IrCS4 (P21/c)

The starting structure is that of IrO2 (Pa-3), with half of the Ir replaced by C and O replaced by S in one ordered arrangement.

We optimised the atoms and lattice with plane-wave PBEsol in VASP, keeping the symmetry. For comparison we relaxed it with the machine-learned potential SevenNet-l3i5.

Computing times, on virtual CPUs of a shared server
Method | k-points | One run
PBEsol (VASP) | 5×5×6 | 5.5 min on 2 CPUs
SevenNet-l3i5 | n/a | 1 s on 1 CPU
One run is the wall time to compute the 12-atom cell from scratch, at fixed geometry with those k-points, plus any analysis of its bands, orbitals and charges, which differs between methods.

The density of states is a broadened average over interpolated bands, and can be 20% or more from the value at the Fermi level itself. The formation energy's elemental references include diamond-cubic C and the S8 molecule.

data_IrCS4
_symmetry_space_group_name_H-M 'P21/c'
_symmetry_Int_Tables_number 14
_cell_length_a 6.939
_cell_length_b 5.672
_cell_length_c 5.708
_cell_angle_alpha 90
_cell_angle_beta 110.11
_cell_angle_gamma 90
loop_
_atom_site_label
_atom_site_fract_x
_atom_site_fract_y
_atom_site_fract_z
C1 0.5 0 0
S1 0.3558 0.1117 0.1299
S2 0.9126 0.3877 0.0769
Ir1 0 0 0

At 0 K, PBEsol finds no imaginary vibration at the zone centre. In PBEsol it is unstable against its elements.

Property | PBEsol | SevenNet-l3i5
Formation energy (eV/atom) | 0.054 | 0.132
Volume per atom (Å³) | 17.58 | 18.85
Bulk modulus (GPa) | 60 | 31
Density of states within 0.4 eV of E_F (states/eV per atom) | 0.13 | n/a
Shear modulus (GPa) | 39 | 23
Highest phonon at Γ (cm⁻¹) | 1431 | 1381

It has no band gap in PBEsol, and the states at the Fermi level are mainly Ir d and S p.